Relaxed structures: GaAl2B2As5

Films of GaAl2B2As5 with (11-20) faces were cut to different thicknesses. Each has the bulk's composition, and bare surfaces. Indices refer to the conventional cell of the ordered crystal (R3m). The in-plane lattice was held at the bulk's, and all atoms relaxed.

GaAl2B2As5 (R3m), relaxed in r2SCAN+D4:
{"group": "R3m", "cell": {"a": 3.753, "c": 46.57}, "sites": [["Al", "3a", 0, 0, 0.0057], ["Al", "3a", 0, 0, 0.5998], ["As", "3a", 0, 0, 0.0584], ["As", "3a", 0, 0, 0.2463], ["As", "3a", 0, 0, 0.4498], ["As", "3a", 0, 0, 0.6519], ["As", "3a", 0, 0, 0.8412], ["B", "3a", 0, 0, 0.4056], ["B", "3a", 0, 0, 0.7969], ["Ga", "3a", 0, 0, 0.1945]]}

The (11-20) surface of GaAl2B2As5 (R3m), 3.8 Å film, relaxed in r2SCAN:
20
Lattice="15.7217 -0.0099 0 -0.8988 6.4633 0 0 0 14.8752" pbc="T T F"
As 10.996 4.66 5.987
As 14.267 1.811 6.214
As 8.007 1.914 6.261
Ga 8.901 4.013 6.995
As 1.929 4.111 6.954
As 4.598 6.244 6.996
B 6.231 1.624 7.183
Al 12.3 3.184 7.415
Al -0.397 3.662 7.401
B 2.679 5.895 7.375
Al 0.052 0.43 7.474
B 3.128 2.663 7.501
Al 11.851 6.415 7.46
B 5.781 4.856 7.692
Ga 9.35 0.781 7.88
As 2.379 0.879 7.921
As 5.047 3.013 7.88
As 7.558 5.146 8.615
As 13.817 5.043 8.661
As 11.446 1.428 8.889

The (11-20) surface of GaAl2B2As5 (R3m), 3.8 Å film, relaxed in PBEsol:
20
Lattice="15.7268 0.0012 0 -0.8945 6.4328 0 0 0 14.8752" pbc="T T F"
As 10.997 4.66 5.965
As 14.259 1.804 6.195
As 8.009 1.908 6.243
As 1.938 4.089 6.93
Ga 8.915 3.998 7.006
As 4.606 6.223 7.007
B 6.244 1.624 7.184
Al 12.301 3.194 7.418
Al -0.395 3.629 7.415
B 2.686 5.866 7.371
Al 0.053 0.412 7.46
B 3.133 2.65 7.504
Al 11.853 6.411 7.457
B 5.797 4.84 7.691
Ga 9.362 0.782 7.869
As 2.385 0.873 7.945
As 5.053 3.006 7.868
As 7.561 5.124 8.632
As 13.811 5.02 8.68
As 11.445 1.443 8.911

The (11-20) surface of GaAl2B2As5 (R3m), 3.8 Å film, relaxed in r2SCAN+D4:
20
Lattice="15.6739 -0.0082 0 -0.8953 6.4387 0 0 0 14.8752" pbc="T T F"
As 10.959 4.664 5.979
As 14.22 1.796 6.207
As 7.986 1.911 6.249
As 1.926 4.082 6.932
Ga 8.874 4.006 6.994
As 4.589 6.213 6.969
B 6.214 1.617 7.176
Al 12.257 3.196 7.418
Al -0.395 3.635 7.407
B 2.674 5.862 7.368
Al 0.053 0.415 7.468
B 3.121 2.643 7.507
Al 11.809 6.416 7.457
B 5.767 4.837 7.699
Ga 9.321 0.787 7.881
As 2.373 0.863 7.943
As 5.036 2.994 7.907
As 7.538 5.13 8.626
As 13.772 5.015 8.669
As 11.407 1.445 8.896

The (11-20) surface of GaAl2B2As5 (R3m), 5.6 Å film, relaxed in r2SCAN:
30
Lattice="15.7217 -0.0099 0 -0.8988 6.4633 0 0 0 16.7505" pbc="T T F"
As 14.937 0.959 6.057
As 11.087 4.66 6.092
As 7.796 2.115 6.231
As 2.21 3.866 6.532
Al 12.665 0.436 6.679
Ga 8.814 4.219 6.718
Al -0.117 3.168 6.754
As 4.479 6.307 7.106
B 6.266 1.733 7.53
B 2.509 5.661 7.479
Al 15.618 0.312 8.375
As 2.315 0.736 8.375
Ga 8.921 1.457 8.375
As 11.407 1.598 8.375
B 2.812 2.828 8.375
As 4.884 3.109 8.375
Al 11.849 3.993 8.375
As 14.279 4.376 8.375
B 5.576 5.022 8.375
As 7.545 5.502 8.375
B 6.266 1.733 9.22
B 2.509 5.661 9.271
As 4.479 6.307 9.644
Al -0.117 3.168 9.996
Ga 8.814 4.219 10.032
Al 12.665 0.436 10.072
As 2.21 3.866 10.218
As 7.796 2.115 10.52
As 14.937 0.959 10.693
As 11.087 4.66 10.659

The (11-20) surface of GaAl2B2As5 (R3m), 5.6 Å film, relaxed in PBEsol:
30
Lattice="15.7268 0.0012 0 -0.8945 6.4328 0 0 0 16.7505" pbc="T T F"
As 14.962 0.938 6.042
As 11.099 4.623 6.079
As 7.772 2.114 6.224
As 2.239 3.851 6.537
Al 12.691 0.422 6.713
Ga 8.827 4.206 6.744
Al -0.09 3.13 6.783
As 4.483 6.286 7.101
B 6.252 1.74 7.524
B 2.516 5.646 7.484
Al 15.613 0.337 8.375
As 2.314 0.748 8.375
Ga 8.897 1.495 8.375
As 11.392 1.597 8.375
B 2.813 2.825 8.375
As 4.88 3.104 8.375
Al 11.839 3.997 8.375
As 14.28 4.365 8.375
B 5.573 5.013 8.375
As 7.535 5.506 8.375
B 6.252 1.74 9.227
B 2.516 5.646 9.267
As 4.483 6.286 9.65
Al 12.691 0.422 10.038
Al -0.09 3.13 9.967
Ga 8.827 4.206 10.007
As 2.239 3.851 10.214
As 7.772 2.114 10.527
As 14.962 0.938 10.708
As 11.099 4.623 10.672

The (11-20) surface of GaAl2B2As5 (R3m), 5.6 Å film, relaxed in r2SCAN+D4:
30
Lattice="15.6739 -0.0082 0 -0.8953 6.4387 0 0 0 16.7505" pbc="T T F"
As 14.895 0.953 6.054
As 11.058 4.638 6.09
As 7.772 2.109 6.228
As 2.207 3.85 6.53
Al 12.627 0.435 6.676
Ga 8.789 4.208 6.718
Al -0.116 3.156 6.752
As 4.466 6.284 7.106
B 6.247 1.729 7.53
B 2.5 5.642 7.479
Al 15.565 0.315 8.375
As 2.304 0.734 8.375
Ga 8.89 1.46 8.375
As 11.371 1.589 8.375
B 2.802 2.818 8.375
As 4.868 3.098 8.375
Al 11.812 3.978 8.375
As 14.237 4.359 8.375
B 5.56 5.003 8.375
As 7.525 5.485 8.375
B 6.247 1.729 9.221
B 2.5 5.642 9.272
As 4.466 6.284 9.645
Al -0.116 3.156 9.999
Ga 8.789 4.208 10.032
Al 12.627 0.435 10.074
As 2.207 3.85 10.22
As 7.772 2.109 10.522
As 14.895 0.953 10.696
As 11.058 4.638 10.661

The (11-20) surface of GaAl2B2As5 (R3m), 7.5 Å film, relaxed in r2SCAN:
40
Lattice="15.7217 -0.0099 0 -0.8988 6.4633 0 0 0 18.6257" pbc="T T F"
As 14.972 1.014 5.987
As 10.983 4.737 5.963
As 7.771 2.056 6.107
Al 12.686 0.446 6.672
As 2.305 3.769 6.746
Ga 8.702 4.22 6.685
As 4.624 6.189 6.785
Al -0.064 3.145 6.899
B 6.042 1.728 7.134
B 2.718 5.741 7.291
Ga 8.943 1.295 8.149
Al 0.051 0.242 8.181
Al 11.822 4.007 8.157
As 11.371 1.634 8.317
As 2.538 0.533 8.437
As 14.253 4.37 8.39
As 7.532 5.425 8.408
B 3.001 2.682 8.466
As 5.081 2.952 8.461
B 5.488 5.123 8.453
As 14.703 1.139 10.236
B 5.937 1.891 10.173
As 7.981 2.193 10.218
As 2.089 3.765 10.189
B 2.551 5.913 10.159
As 4.632 6.183 10.165
As 10.922 4.865 10.309
Al -0.399 3.474 10.445
Al 12.271 0.775 10.469
Ga 8.494 4.527 10.477
B 3.168 2.509 11.335
B 5.593 4.96 11.492
Al -0.514 6.377 11.727
As 5.073 2.957 11.841
As 2.755 0.538 11.88
Ga 9.151 0.989 11.941
Al 12.237 3.677 11.954
As 7.321 5.288 12.518
As 14.523 4.246 12.639
As 11.432 1.505 12.662

The (11-20) surface of GaAl2B2As5 (R3m), 7.5 Å film, relaxed in PBEsol:
40
Lattice="15.7268 0.0012 0 -0.8945 6.4328 0 0 0 18.6257" pbc="T T F"
As 10.991 4.709 5.936
As 14.993 1.027 5.964
As 7.753 2.029 6.095
Al 12.718 0.433 6.703
Ga 8.716 4.183 6.693
As 2.318 3.763 6.794
As 4.631 6.165 6.828
Al -0.061 3.126 6.958
B 6.049 1.725 7.16
B 2.727 5.723 7.342
Ga 8.94 1.292 8.133
Al 11.802 4.006 8.146
Al 0.047 0.269 8.174
As 11.366 1.628 8.322
As 14.231 4.385 8.411
As 7.54 5.39 8.418
As 2.539 0.559 8.45
B 3.015 2.673 8.501
As 5.089 2.948 8.473
B 5.503 5.089 8.469
B 2.567 5.889 10.125
As 14.678 1.169 10.214
B 5.951 1.873 10.157
As 7.987 2.174 10.208
As 2.092 3.776 10.176
As 4.642 6.164 10.153
As 10.919 4.845 10.303
Al 12.249 0.79 10.48
Al -0.4 3.486 10.451
Ga 8.493 4.508 10.492
B 3.174 2.507 11.284
B 5.602 4.942 11.466
Al -0.508 6.342 11.668
As 2.765 0.546 11.831
As 5.078 2.949 11.798
Ga 9.163 0.966 11.932
Al 12.27 3.649 11.923
As 7.306 5.246 12.531
As 11.439 1.493 12.69
As 14.545 4.243 12.662

The (11-20) surface of GaAl2B2As5 (R3m), 7.5 Å film, relaxed in r2SCAN+D4:
40
Lattice="15.6739 -0.0082 0 -0.8953 6.4387 0 0 0 18.6257" pbc="T T F"
As 14.929 1.011 5.985
As 10.951 4.717 5.962
As 7.747 2.05 6.104
Al 12.649 0.446 6.674
As 2.3 3.752 6.746
Ga 8.676 4.208 6.689
As 4.613 6.164 6.785
Al -0.065 3.135 6.901
B 6.025 1.723 7.135
B 2.71 5.718 7.291
Ga 8.915 1.295 8.147
Al 0.05 0.244 8.179
Al 11.784 3.995 8.157
As 11.336 1.627 8.32
As 2.53 0.531 8.44
As 14.208 4.356 8.396
As 7.511 5.406 8.412
B 2.991 2.67 8.468
As 5.066 2.941 8.464
B 5.471 5.102 8.455
As 14.656 1.136 10.23
B 5.919 1.883 10.171
As 7.958 2.187 10.214
As 2.082 3.75 10.186
B 2.543 5.889 10.158
As 4.618 6.16 10.162
As 10.888 4.846 10.306
Al -0.397 3.463 10.446
Al 12.232 0.775 10.469
Ga 8.467 4.515 10.479
B 3.158 2.499 11.335
B 5.577 4.943 11.491
Al -0.513 6.354 11.724
As 5.06 2.944 11.84
As 2.748 0.532 11.88
Ga 9.123 0.988 11.937
Al 12.201 3.665 11.952
As 7.3 5.269 12.521
As 14.481 4.23 12.641
As 11.399 1.498 12.663
